Relaxed structures: InGaSb2

The amount of Te in InGaSb2 was varied, by putting it in place of one Sb atom (next to 4 In) in cells of 32 and 8 atoms. In each cell the atoms and the lattice relaxed.

InGaSb2 (R3m), relaxed in PBE (VASP):
{"group": "R3m", "cell": {"a": 4.546, "c": 44.609}, "sites": [["Ga", "3a", 0, 0, 0.002], ["Ga", "3a", 0, 0, 0.7478], ["In", "3a", 0, 0, 0.2523], ["In", "3a", 0, 0, 0.4982], ["Sb", "3a", 0, 0, 0.0625], ["Sb", "3a", 0, 0, 0.3166], ["Sb", "3a", 0, 0, 0.5623], ["Sb", "3a", 0, 0, 0.8082]]}

Te substituting for Sb (next to 4 In) in InGaSb2 (R3m), 6.25% Te, relaxed in PBE (VASP):
{"group": "R3m", "cell": {"a": 9.115, "c": 44.875}, "sites": [["Ga", "3a", 0, 0, 0.2527], ["Ga", "3a", 0, 0, 0.998], ["Ga", "9b", 0, 0.5, 0.2526], ["Ga", "9b", 0.1671, 0.3342, 0.3309], ["In", "3a", 0, 0, 0.5047], ["In", "3a", 0, 0, 0.7463], ["In", "9b", 0.0118, 0.5059, 0.7464], ["In", "9b", 0.1677, 0.3354, 0.8355], ["Sb", "3a", 0, 0, 0.1924], ["Sb", "3a", 0, 0, 0.6827], ["Sb", "3a", 0, 0, 0.9376], ["Sb", "9b", 0.0041, 0.5021, 0.4382], ["Sb", "9b", 0.1667, 0.3333, 0.2707], ["Sb", "9b", 0.1674, 0.3347, 0.016], ["Sb", "9b", 0.1684, 0.3369, 0.5254], ["Te", "3a", 0, 0, 0.4381]]}

Te substituting for Sb (next to 4 In) in InGaSb2 (R3m), 25% Te, relaxed in PBE (VASP):
8
Lattice="2.2868 3.9608 0 -2.2868 3.9608 0 0 -2.6406 15.3964" pbc="T T T"
Ga 0 0 0.189
Sb 0 0 2.905
Ga 0 5.281 3.715
Sb 0 5.281 6.458
In 0 2.641 7.46
Te 0 2.641 10.45
In 0 0 11.81
Sb 0 0 14.749
